Computed properties of Y2PdTe (R-3m)

Y2PdTe was modelled from Y2PtTe (R-3m) by replacing Pt by Pd.

r2SCAN: meta-GGA DFT (our DFT code), gave the structure
HSE06: hybrid DFT (our DFT code), relaxed for itself

Computing times, on virtual CPUs of a shared AMD EPYC server
Method | k-points | One run
r2SCAN (our DFT code) | 11×11×11 | 52 s on 1 CPU
r2SCAN+SOC (our DFT code) | 11×11×11 | 74 s on 2 CPUs
HSE06 (our DFT code) | 9×9×9 | 28 s on 8 CPUs
One run is the wall time to compute the 4-atom cell from scratch, at fixed geometry with those k-points, plus any analysis of its bands, orbitals and charges, which differs between methods.

The plasma energy is the unscreened one, from the bands' slopes on the Fermi surface, which was sampled on a fine grid of its own, and not on the k-mesh. It is not the plasmon's energy, which is shifted by transitions between bands. Among metals that have been measured, Drude fits to optical data mostly come within 10% of such values for simple and noble metals. They are up to about 40% lower for transition metals and their compounds, and lower still for strongly correlated ones. The mean over directions is a root mean square. The resistivity is only the part that phonons cause in a perfect, ordered crystal, by the Boltzmann equation with harmonic phonons and no thermal expansion. In tests, half of 74 compounds measured 1.1 to 2 times r2SCAN's value, or 1.2 to 2.1 times PBEsol's, in part from their defects. A quarter measured more, carbides often several times as much, and a few about a third less than was computed. The mean over directions is the inverse of the mean conductivity, and is near a polycrystal's value. HSE06 tends to make a metal's bands too wide and its moments too large, so a GGA is often nearer to measurement.

Method | Formation energy (eV/atom) | Volume per atom (Å³) | Resistivity from phonons at 300 K (mean over directions), in μΩ cm | Drude plasma energy (mean over directions), in eV
r2SCAN | −1.193 | 27.11 | 79.4 | 2.89
HSE06 | −1.236 | 27.05 | n/a | n/a

It has no band gap in r2SCAN. It has none in HSE06 either. GAM in the program VASP disagrees on the formation energy, giving −0.577 eV/atom.

At 0 K, r2SCAN finds no imaginary vibration in a supercell of 256 atoms.

Trigonal, R-3m (No. 166, hexagonal axes), with a = 4.145 Å, c = 21.865 Å
Y 6c (0, 0, 0.2616)
Te 3b (0, 0, 1/2)
Pd 3a (0, 0, 0)